Computed properties of Hf2AlSiGe (Imm2)

This crystal was modelled from Hf2AlSi2 (Immm) by replacing 50% of the Si by Ge in an ordered pattern.

How was it computed?
The geometry is from r2SCAN (our DFT code, 500 eV cutoff) under symmetry constraints. Single-point runs followed with RPA@r2SCAN (VASP). Values from the hybrid HSE06 (our DFT code) and PBEsol (our DFT code) follow a separate relaxation.

Computing times, on virtual CPUs of a shared AMD EPYC server
Method | k-points | One run
r2SCAN (our DFT code) | 11×11×11 | 2.4 min on 1 CPU
r2SCAN (GPAW) | 11×11×11 | not given
PBEsol (our DFT code) | 11×11×11 | 2.1 min on 1 CPU
r2SCAN+SOC (our DFT code) | 11×11×11 | 2.6 min on 2 CPUs
HSE06 (our DFT code) | 9×9×9 | 60 s on 8 CPUs
RPA@r2SCAN (VASP) | n/a | not given
One run is the wall time to compute the 5-atom cell from scratch, at fixed geometry with those k-points, plus any analysis of its bands, orbitals and charges, which differs between methods. The RPA's time for a cell covers about twenty starts of its program, on the primitive cell and several k-meshes, which count as one run.

The RPA's numerical error is about 5 meV per atom in a crystal with a clear gap and 15 in one without, or at times three times that, so it doesn't resolve smaller differences. HSE06 tends to make a metal's bands too wide and its moments too large, so a GGA is often nearer to measurement. The density of states is a broadened average over interpolated bands, and can be 20% or more from the value at the Fermi level itself.

Where are the atoms?
The crystal is orthorhombic (Imm2). Its primitive cell in POSCAR format:
Hf2AlSiGe
1.0
-1.9181 3.8876 2.8677
1.9181 -3.8876 2.8677
1.9181 3.8876 -2.8677
Al Ge Si Hf
1 1 1 2
Direct
0.9893 0.4893 0.5
0.2872 0.2872 0
0.7145 0.7145 0
0.2938 0.0045 0.2893
0.7152 0.0045 0.7107

What does the calculation predict?
Property | r2SCAN | HSE06 | PBEsol | RPA@r2SCAN
Formation energy (eV/atom) | −0.602 | −0.618 | −0.630 | −0.531
Volume per atom (Å³) | 17.11 | 17.21 | 16.90 | n/a
Bulk modulus (GPa) | n/a | 137 | 138 | n/a
Density of states at E_F (states/eV per atom) | 0.36 | 0.32 | 0.37 | n/a
Shear modulus (GPa) | n/a | 77 | 80 | n/a
Debye temperature from elasticity (K) | n/a | 367 | 373 | n/a

It has no band gap in r2SCAN, and the states at the Fermi level are mainly Hf d. It has none in HSE06 either.

What is known of its stability?
At 0 K, r2SCAN finds no imaginary vibration at the zone centre.